Relaxed structures: MoP2

In MoP2, one Mo atom in 12 was replaced by Li, Al or Cr. All runs used one cell of 36 atoms, in which the atoms and the lattice relaxed.

MoP2 (Cmc21), relaxed in SOGGA (VASP):
{"group": "Cmc2_1", "cell": {"a": 3.108, "b": 11.12, "c": 4.923}, "sites": [["Mo", "4a", 0, 0.093, 0.5023], ["P", "4a", 0, 0.2957, 0.3012], ["P", "4a", 0, 0.4295, 0.6187]]}

Li substituting for Mo in MoP2 (Cmc21), 1 in 12, relaxed in r2SCAN (our DFT code):
36
Lattice="-4.7185 -5.6334 -5.0206 4.7185 5.6285 -5.0152 4.7185 -5.6285 5.0152" pbc="T T T"
P 1.573 -0.77 -8.057
P -1.538 -2.267 -6.554
P 1.573 -2.263 -6.472
P 3.126 3.397 -6.53
P -0.018 -4.908 -5.622
P 3.164 -4.908 -5.622
P -3.146 -4.848 -5.638
P 1.573 0.812 -5.608
Mo 0.003 -1.039 -5.009
Mo 3.142 -1.039 -5.009
Mo 4.725 4.577 -5.005
P 0.008 -3.39 -4.061
P 3.138 -3.39 -4.061
P 4.764 2.296 -4.057
P 4.657 -0.835 -3.166
P -0.012 -6.403 -3.093
P 3.158 -6.403 -3.093
P 1.573 -0.786 -3.1
Mo -1.573 -4.563 -2.499
Mo 1.573 -4.58 -2.518
Mo 4.719 -4.563 -2.499
Mo 3.164 1.034 -2.512
Li 6.291 1.094 -2.511
P -0.035 -7.896 -1.538
P 1.573 -2.262 -1.524
P 4.738 -2.232 -1.515
P 0.066 -4.845 -0.585
P 3.079 -4.845 -0.585
Mo 1.573 -6.711 -0.018
Mo 3.139 -1.052 0.01
Mo 6.291 -1.05 0.047
P 1.573 -9.022 0.975
P 6.291 -3.354 0.98
P 3.1 -3.332 0.958
P 3.207 -6.463 1.849
Mo 4.7 -4.595 2.503

Li substituting for Mo in MoP2 (Cmc21), 1 in 12, relaxed in PBEsol (our DFT code):
36
Lattice="-4.6586 -5.6 -4.9699 4.6586 5.5964 -4.966 4.6586 -5.5964 4.966" pbc="T T T"
P 1.553 -0.777 -7.978
P -1.521 -2.285 -6.482
P 3.09 3.348 -6.456
P 1.553 -2.294 -6.405
P -0.006 -4.862 -5.575
P 3.111 -4.862 -5.575
P -3.106 -4.808 -5.58
P 1.553 0.817 -5.55
Mo 0.003 -1.032 -4.971
Mo 3.103 -1.032 -4.971
P 0.01 -3.337 -4.015
P 3.096 -3.337 -4.015
P 4.709 2.311 -3.998
P -0.012 -6.374 -3.06
P 3.117 -6.374 -3.06
P 1.553 -0.799 -3.072
P 4.605 -0.833 -3.129
Mo 1.553 -4.554 -2.499
Mo -1.551 -4.535 -2.477
Mo 4.657 -4.535 -2.477
Mo 3.122 1.027 -2.497
Li 6.211 1.055 -2.513
P -0.032 -7.882 -1.516
P 1.553 -2.278 -1.497
P 4.674 -2.248 -1.49
P 0.06 -4.806 -0.576
P 3.046 -4.806 -0.576
Mo 1.553 -6.67 -0.023
Mo 0.006 -1.038 0.005
Mo 3.1 -1.038 0.005
Mo 6.211 -1.038 0.037
P 1.553 -8.937 0.974
P 3.055 -3.285 0.968
P 6.211 -3.303 0.981
P 3.159 -6.429 1.837
Mo 4.642 -4.57 2.469

Li substituting for Mo in MoP2 (Cmc21), 1 in 12, relaxed in SOGGA (VASP):
36
Lattice="-4.6341 -5.5874 -4.9403 4.6341 5.583 -4.9354 4.6341 -5.583 4.9354" pbc="T T T"
P 1.545 -0.782 -7.926
P -1.513 -2.293 -6.441
P 1.545 -2.306 -6.366
P 3.076 3.328 -6.414
P -3.089 -4.791 -5.544
P -0.003 -4.843 -5.541
P 3.092 -4.843 -5.541
P 1.545 0.821 -5.512
Mo 0.003 -1.028 -4.947
Mo 3.086 -1.028 -4.947
P 0.01 -3.317 -3.99
P 3.079 -3.317 -3.99
P 4.694 2.316 -3.968
P 1.545 -0.804 -3.053
P 4.583 -0.835 -3.107
P -0.012 -6.364 -3.039
P 3.101 -6.364 -3.039
Mo -1.543 -4.526 -2.466
Mo 1.545 -4.546 -2.489
Mo 4.632 -4.526 -2.466
Mo 3.106 1.022 -2.487
Li 6.179 1.032 -2.507
P -0.032 -7.876 -1.506
P 1.545 -2.284 -1.486
P 4.648 -2.255 -1.478
P 0.059 -4.789 -0.57
P 3.03 -4.789 -0.57
Mo 1.545 -6.651 -0.029
Mo 0.006 -1.031 0
Mo 3.083 -1.031 0
Mo 6.179 -1.032 0.032
P 1.545 -8.904 0.968
P 3.029 -3.267 0.968
P 6.179 -3.282 0.978
P 3.141 -6.418 1.829
Mo 4.617 -4.561 2.448

Li substituting for Mo in MoP2 (Cmc21), 1 in 12, relaxed in r2SCAN+rVV10 (our DFT code):
36
Lattice="-4.7044 -5.6249 -5.0094 4.7044 5.62 -5.0039 4.7044 -5.62 5.0039" pbc="T T T"
P 1.568 -0.771 -8.039
P -1.534 -2.268 -6.539
P 1.568 -2.268 -6.459
P 3.118 3.387 -6.515
P -0.015 -4.897 -5.611
P 3.151 -4.897 -5.611
P -3.136 -4.838 -5.624
P 1.568 0.813 -5.595
Mo 0.003 -1.038 -5
Mo 3.133 -1.038 -5
Mo 4.711 4.571 -4.995
P 0.008 -3.38 -4.052
P 3.128 -3.38 -4.052
P 4.756 2.296 -4.044
P 4.645 -0.834 -3.158
P -0.012 -6.396 -3.086
P 3.148 -6.396 -3.086
P 1.568 -0.788 -3.094
Mo -1.568 -4.556 -2.493
Mo 1.568 -4.573 -2.513
Mo 4.704 -4.556 -2.493
Mo 3.155 1.032 -2.508
Li 6.273 1.085 -2.507
P -0.034 -7.888 -1.535
P 1.568 -2.262 -1.52
P 4.723 -2.233 -1.511
P 0.065 -4.835 -0.583
P 3.071 -4.835 -0.583
Mo 1.568 -6.701 -0.018
Mo 3.129 -1.049 0.009
Mo 6.273 -1.048 0.045
P 1.568 -9.003 0.974
P 3.085 -3.324 0.96
P 6.273 -3.344 0.979
P 3.196 -6.454 1.846
Mo 4.686 -4.588 2.496

Li substituting for Mo in MoP2 (Cmc21), 1 in 12, relaxed in HSE06 (our DFT code):
36
Lattice="-4.6646 -5.595 -4.9836 4.6646 5.5888 -4.9767 4.6646 -5.5888 4.9767" pbc="T T T"
P 1.555 -0.767 -7.998
P -1.516 -2.264 -6.504
P 3.093 3.36 -6.475
P 1.555 -2.263 -6.42
P -0.017 -4.869 -5.576
P 3.127 -4.869 -5.576
P -3.11 -4.812 -5.597
P 1.555 0.811 -5.569
Mo 0.003 -1.028 -4.976
Mo 3.107 -1.028 -4.976
P 0.009 -3.35 -4.028
P 3.1 -3.35 -4.028
P 4.753 2.289 -4.02
P -0.016 -6.361 -3.072
P 3.126 -6.361 -3.072
P 1.555 -0.779 -3.081
P 4.604 -0.835 -3.143
Mo 1.555 -4.552 -2.504
Mo -1.553 -4.531 -2.483
Mo 4.663 -4.531 -2.483
Mo 3.136 1.026 -2.496
Li 6.219 1.058 -2.478
P -0.039 -7.853 -1.527
P 1.555 -2.255 -1.516
P 4.681 -2.229 -1.498
P 0.069 -4.811 -0.583
P 3.041 -4.811 -0.583
Mo 1.555 -6.665 -0.024
Mo 0.011 -1.04 0.003
Mo 3.099 -1.04 0.003
Mo 6.219 -1.038 0.044
P 1.555 -8.949 0.968
P 3.021 -3.3 0.957
P 6.219 -3.32 0.975
P 3.17 -6.424 1.834
Mo 4.638 -4.563 2.481

Al substituting for Mo in MoP2 (Cmc21), 1 in 12, relaxed in r2SCAN (our DFT code):
36
Lattice="-4.7744 -5.6067 -4.995 4.7744 5.6152 -5.0046 4.7744 -5.6152 5.0046" pbc="T T T"
P 1.591 -0.761 -8.058
P -1.594 -2.249 -6.511
P 1.591 -2.226 -6.472
P 3.17 3.384 -6.509
P -0.019 -4.875 -5.618
P 3.202 -4.875 -5.618
P -3.183 -4.845 -5.579
P 1.591 0.792 -5.581
Mo 0.004 -1.046 -4.994
Mo 3.178 -1.046 -4.994
Mo 4.764 4.571 -4.99
P 0.008 -3.385 -4.034
P 3.175 -3.385 -4.034
P 4.703 2.28 -4.03
P -0.002 -6.381 -3.072
P 3.185 -6.381 -3.072
P 1.591 -0.794 -3.079
P 4.692 -0.82 -3.138
Al 6.366 1.22 -2.652
Mo -1.592 -4.559 -2.482
Mo 1.591 -4.564 -2.487
Mo 4.775 -4.559 -2.482
Mo 3.153 1.035 -2.504
P 0.002 -7.864 -1.506
P 1.591 -2.26 -1.491
P 4.787 -2.232 -1.504
P 0.025 -4.828 -0.581
P 3.158 -4.828 -0.581
Mo 1.591 -6.653 0.034
Mo 6.366 -1.05 0.026
Mo 3.193 -1.044 0.015
P 1.591 -8.984 1.005
P 3.254 -3.335 0.974
P 6.366 -3.347 0.987
P 3.266 -6.435 1.867
Mo 4.805 -4.581 2.501

Al substituting for Mo in MoP2 (Cmc21), 1 in 12, relaxed in PBEsol (our DFT code):
36
Lattice="-4.7135 -5.5765 -4.9481 4.7135 5.5853 -4.9579 4.7135 -5.5853 4.9579" pbc="T T T"
P 1.571 -0.771 -7.982
P -1.575 -2.267 -6.442
P 1.571 -2.257 -6.406
P 3.133 3.334 -6.437
P -0.019 -4.833 -5.567
P 3.161 -4.833 -5.567
P -3.142 -4.804 -5.525
P 1.571 0.798 -5.529
Mo 0.004 -1.037 -4.959
Mo 3.138 -1.037 -4.959
Mo 4.705 4.552 -4.949
P 0.007 -3.333 -3.988
P 3.135 -3.333 -3.988
P 4.639 2.301 -3.985
P 1.571 -0.803 -3.054
P 4.629 -0.824 -3.103
P -0.001 -6.355 -3.043
P 3.144 -6.355 -3.043
Al 6.285 1.156 -2.638
Mo -1.57 -4.535 -2.465
Mo 1.571 -4.539 -2.471
Mo 4.713 -4.535 -2.465
Mo 3.111 1.03 -2.487
P 0.004 -7.852 -1.484
P 1.571 -2.275 -1.468
P 4.723 -2.251 -1.479
P 0.023 -4.792 -0.576
P 3.12 -4.792 -0.576
Mo 1.571 -6.613 0.03
Mo 3.151 -1.033 0.008
Mo 6.285 -1.035 0.012
P 1.571 -8.902 1.004
P 3.217 -3.285 0.973
P 6.285 -3.294 0.983
P 3.227 -6.409 1.855
Mo 4.745 -4.555 2.471

Al substituting for Mo in MoP2 (Cmc21), 1 in 12, relaxed in SOGGA (VASP):
36
Lattice="-4.6892 -5.5646 -4.9177 4.6892 5.573 -4.9271 4.6892 -5.573 4.9271" pbc="T T T"
P 1.563 -0.777 -7.928
P -1.568 -2.274 -6.401
P 1.563 -2.272 -6.366
P 3.118 3.314 -6.393
P -3.126 -4.787 -5.488
P -0.019 -4.813 -5.532
P 3.146 -4.813 -5.532
P 1.563 0.803 -5.49
Mo 0.005 -1.032 -4.935
Mo 3.121 -1.032 -4.935
Mo 4.681 4.547 -4.923
P 0.007 -3.313 -3.962
P 3.119 -3.313 -3.962
P 4.619 2.309 -3.956
P 4.602 -0.829 -3.08
P -0.002 -6.346 -3.022
P 3.128 -6.346 -3.022
P 1.563 -0.808 -3.035
Al 6.252 1.123 -2.627
Mo -1.562 -4.527 -2.453
Mo 1.563 -4.532 -2.46
Mo 4.688 -4.527 -2.453
Mo 3.096 1.026 -2.478
P 0.005 -7.847 -1.474
P 1.563 -2.281 -1.457
P 4.697 -2.258 -1.466
P 0.022 -4.775 -0.569
P 3.104 -4.775 -0.569
Mo 1.563 -6.595 0.026
Mo 3.134 -1.026 0.004
Mo 6.252 -1.026 0.005
P 1.563 -8.87 0.999
P 3.197 -3.264 0.971
P 6.252 -3.271 0.978
P 3.213 -6.402 1.847
Mo 4.72 -4.547 2.45

Al substituting for Mo in MoP2 (Cmc21), 1 in 12, relaxed in r2SCAN+rVV10 (our DFT code):
36
Lattice="-4.7599 -5.599 -4.9848 4.7599 5.607 -4.9938 4.7599 -5.607 4.9938" pbc="T T T"
P 1.587 -0.764 -8.041
P -1.589 -2.251 -6.497
P 1.587 -2.231 -6.459
P 3.161 3.374 -6.494
P -0.019 -4.865 -5.606
P 3.192 -4.865 -5.606
P -3.173 -4.835 -5.567
P 1.587 0.793 -5.569
Mo 0.004 -1.044 -4.985
Mo 3.169 -1.044 -4.985
Mo 4.75 4.565 -4.98
P 0.008 -3.375 -4.025
P 3.166 -3.375 -4.025
P 4.691 2.281 -4.021
P -0.002 -6.374 -3.066
P 3.175 -6.374 -3.066
P 1.587 -0.795 -3.073
P 4.678 -0.821 -3.13
Al 6.346 1.207 -2.644
Mo -1.587 -4.553 -2.477
Mo 1.587 -4.557 -2.483
Mo 4.76 -4.553 -2.477
Mo 3.144 1.033 -2.499
P 0.002 -7.858 -1.503
P 1.587 -2.26 -1.488
P 4.772 -2.233 -1.5
P 0.025 -4.819 -0.58
P 3.148 -4.819 -0.58
Mo 1.587 -6.643 0.033
Mo 3.183 -1.042 0.014
Mo 6.346 -1.047 0.024
P 1.587 -8.966 1.003
P 3.242 -3.326 0.973
P 6.346 -3.337 0.985
P 3.255 -6.428 1.863
Mo 4.789 -4.574 2.495

Al substituting for Mo in MoP2 (Cmc21), 1 in 12, relaxed in HSE06 (our DFT code):
36
Lattice="-4.7325 -5.5662 -4.949 4.7325 5.582 -4.9667 4.7325 -5.582 4.9667" pbc="T T T"
P 1.577 -0.753 -7.991
P -1.579 -2.241 -6.451
P 1.577 -2.222 -6.414
P 3.141 3.353 -6.446
P -0.02 -4.839 -5.57
P 3.175 -4.839 -5.57
P -3.155 -4.81 -5.527
P 1.577 0.796 -5.533
Mo 0.006 -1.033 -4.955
Mo 3.149 -1.033 -4.955
Mo 4.722 4.552 -4.954
P 0.01 -3.348 -3.995
P 3.145 -3.348 -3.995
P 4.648 2.284 -3.997
P 1.577 -0.791 -3.054
P 4.64 -0.826 -3.109
P -0.004 -6.337 -3.041
P 3.159 -6.337 -3.041
Al 6.31 1.212 -2.679
Mo -1.578 -4.53 -2.458
Mo 1.577 -4.535 -2.46
Mo 4.733 -4.53 -2.458
Mo 3.129 1.024 -2.487
P 0.002 -7.823 -1.485
P 1.577 -2.253 -1.471
P 4.746 -2.229 -1.479
P 0.022 -4.792 -0.572
P 3.133 -4.792 -0.572
Mo 1.577 -6.601 0.044
Mo 3.166 -1.03 0.013
Mo 6.31 -1.035 0.027
P 1.577 -8.914 1.007
P 3.239 -3.298 0.97
P 6.31 -3.313 0.992
P 3.248 -6.408 1.857
Mo 4.759 -4.558 2.48

Cr substituting for Mo in MoP2 (Cmc21), 1 in 12, relaxed in r2SCAN (our DFT code):
36
Lattice="-4.7215 -5.5851 -4.9861 4.7215 5.5847 -4.9858 4.7215 -5.5847 4.9858" pbc="T T T"
P 1.574 -0.782 -8.062
P 1.574 -2.283 -6.502
P -1.572 -2.245 -6.501
P 3.15 3.349 -6.503
P -3.148 -4.814 -5.581
P 0.036 -4.809 -5.615
P 3.112 -4.809 -5.615
P 1.574 0.771 -5.577
Mo -0.004 -1.045 -4.985
Mo 3.151 -1.045 -4.985
P 0.003 -3.348 -4.016
P 3.145 -3.348 -4.016
P 4.786 2.224 -3.969
P -0.001 -6.355 -3.089
P 3.149 -6.355 -3.089
P 1.574 -0.779 -3.089
P 4.752 -0.74 -3.079
Mo -1.572 -4.54 -2.492
Mo 1.574 -4.543 -2.494
Mo 4.72 -4.54 -2.492
Mo 3.16 1.044 -2.493
Cr 6.295 1.055 -2.479
P -0.002 -7.829 -1.516
P 1.574 -2.244 -1.51
P 4.719 -2.236 -1.517
P 0.007 -4.809 -0.588
P 3.14 -4.809 -0.588
Mo 1.574 -6.626 0.004
Mo 0.001 -1.043 0.001
Mo 3.147 -1.043 0.001
Mo 6.295 -1.044 -0.008
P 1.574 -8.929 0.981
P 3.083 -3.36 1.017
P 6.295 -3.34 0.981
P 3.117 -6.324 1.907
Mo 4.71 -4.541 2.492

Cr substituting for Mo in MoP2 (Cmc21), 1 in 12, relaxed in PBEsol (our DFT code):
36
Lattice="-4.6652 -5.5556 -4.9387 4.6652 5.5545 -4.9376 4.6652 -5.5545 4.9376" pbc="T T T"
P 1.555 -0.79 -7.985
P -1.555 -2.263 -6.432
P 1.555 -2.305 -6.436
P 3.115 3.299 -6.434
P 0.038 -4.772 -5.562
P 3.072 -4.772 -5.562
P -3.11 -4.778 -5.528
P 1.555 0.776 -5.524
Mo -0.004 -1.038 -4.945
Mo 3.114 -1.038 -4.945
P 0.001 -3.301 -3.969
P 3.109 -3.301 -3.969
P 4.73 2.242 -3.921
P 0 -6.333 -3.061
P 3.11 -6.333 -3.061
P 1.555 -0.785 -3.061
P 4.701 -0.743 -3.047
Mo -1.553 -4.519 -2.476
Mo 1.555 -4.521 -2.478
Mo 4.663 -4.519 -2.476
Mo 3.122 1.036 -2.477
Cr 6.22 1.049 -2.458
P 0 -7.817 -1.494
P 1.555 -2.261 -1.489
P 4.661 -2.255 -1.497
P 0.004 -4.771 -0.583
P 3.106 -4.771 -0.583
Mo 1.555 -6.586 -0.005
Mo 0 -1.036 -0.006
Mo 3.11 -1.036 -0.006
Mo 6.22 -1.037 -0.018
P 1.555 -8.851 0.978
P 3.045 -3.313 1.016
P 6.22 -3.293 0.979
P 3.075 -6.298 1.89
Mo 4.653 -4.519 2.461

Cr substituting for Mo in MoP2 (Cmc21), 1 in 12, relaxed in SOGGA (VASP):
36
Lattice="-4.6409 -5.5436 -4.9094 4.6409 5.5441 -4.9098 4.6409 -5.5441 4.9098" pbc="T T T"
P 1.547 -0.794 -7.935
P -1.547 -2.269 -6.392
P 1.547 -2.313 -6.396
P 3.099 3.282 -6.396
P -3.094 -4.762 -5.493
P 0.039 -4.755 -5.528
P 3.055 -4.755 -5.528
P 1.547 0.782 -5.489
Mo -0.005 -1.033 -4.92
Mo 3.099 -1.033 -4.92
P 0.001 -3.282 -3.944
P 3.093 -3.282 -3.944
P 4.708 2.249 -3.896
P 0 -6.327 -3.04
P 3.094 -6.327 -3.04
P 1.547 -0.79 -3.04
P 4.678 -0.746 -3.026
Mo -1.545 -4.512 -2.466
Mo 1.547 -4.514 -2.468
Mo 4.639 -4.512 -2.466
Mo 3.106 1.031 -2.468
Cr 6.188 1.045 -2.447
P 0 -7.813 -1.482
P 1.547 -2.269 -1.478
P 4.636 -2.262 -1.487
P 0.003 -4.754 -0.577
P 3.091 -4.754 -0.577
Mo 1.547 -6.57 -0.008
Mo 0 -1.032 -0.01
Mo 3.094 -1.032 -0.01
Mo 6.188 -1.033 -0.023
P 1.547 -8.821 0.975
P 3.027 -3.295 1.014
P 6.188 -3.275 0.976
P 3.057 -6.29 1.884
Mo 4.629 -4.513 2.442

Cr substituting for Mo in MoP2 (Cmc21), 1 in 12, relaxed in r2SCAN+rVV10 (our DFT code):
36
Lattice="-4.7091 -5.5771 -4.9751 4.7091 5.5761 -4.9739 4.7091 -5.5761 4.9739" pbc="T T T"
P 1.57 -0.784 -8.043
P 1.57 -2.286 -6.487
P -1.568 -2.246 -6.486
P 3.142 3.339 -6.487
P -3.139 -4.805 -5.569
P 0.036 -4.8 -5.602
P 3.103 -4.8 -5.602
P 1.57 0.772 -5.564
Mo -0.004 -1.043 -4.975
Mo 3.143 -1.043 -4.975
P 0.002 -3.339 -4.006
P 3.137 -3.339 -4.006
P 4.774 2.225 -3.958
P -0.001 -6.349 -3.083
P 3.141 -6.349 -3.083
P 1.57 -0.78 -3.082
P 4.74 -0.741 -3.071
Mo -1.568 -4.534 -2.488
Mo 1.57 -4.537 -2.49
Mo 4.707 -4.534 -2.488
Mo 3.152 1.041 -2.488
Cr 6.279 1.053 -2.473
P -0.001 -7.822 -1.512
P 1.57 -2.245 -1.506
P 4.706 -2.238 -1.513
P 0.007 -4.799 -0.587
P 3.133 -4.799 -0.587
Mo 1.57 -6.615 0.002
Mo 0.001 -1.041 0
Mo 3.139 -1.041 0
Mo 6.279 -1.042 -0.01
P 1.57 -8.911 0.979
P 3.074 -3.351 1.016
P 6.279 -3.331 0.979
P 3.108 -6.317 1.903
Mo 4.697 -4.535 2.485

Cr substituting for Mo in MoP2 (Cmc21), 1 in 12, relaxed in HSE06 (our DFT code):
36
Lattice="-4.6715 -5.5482 -4.9515 4.6715 5.545 -4.9478 4.6715 -5.545 4.9478" pbc="T T T"
P 1.557 -0.782 -8.001
P -1.555 -2.241 -6.452
P 3.116 3.317 -6.453
P 1.557 -2.281 -6.447
P 0.032 -4.78 -5.578
P 3.082 -4.78 -5.578
P -3.114 -4.781 -5.542
P 1.557 0.769 -5.535
Mo -0.003 -1.037 -4.951
Mo 3.117 -1.037 -4.951
P 0.004 -3.317 -3.987
P 3.111 -3.317 -3.987
P 4.744 2.216 -3.934
P -0.002 -6.313 -3.069
P 3.116 -6.313 -3.069
P 1.557 -0.778 -3.067
P 4.698 -0.735 -3.062
Mo -1.556 -4.51 -2.477
Mo 1.557 -4.515 -2.48
Mo 4.67 -4.51 -2.477
Mo 3.126 1.033 -2.477
Cr 6.229 1.044 -2.464
P -0.002 -7.786 -1.504
P 1.557 -2.241 -1.495
P 4.67 -2.228 -1.505
P 0.008 -4.774 -0.587
P 3.106 -4.774 -0.587
Mo 1.557 -6.58 -0.001
Mo 0.001 -1.035 -0.001
Mo 3.113 -1.035 -0.001
Mo 6.229 -1.034 -0.008
P 1.557 -8.857 0.975
P 3.042 -3.329 1.014
P 6.229 -3.305 0.976
P 3.087 -6.28 1.886
Mo 4.66 -4.512 2.471
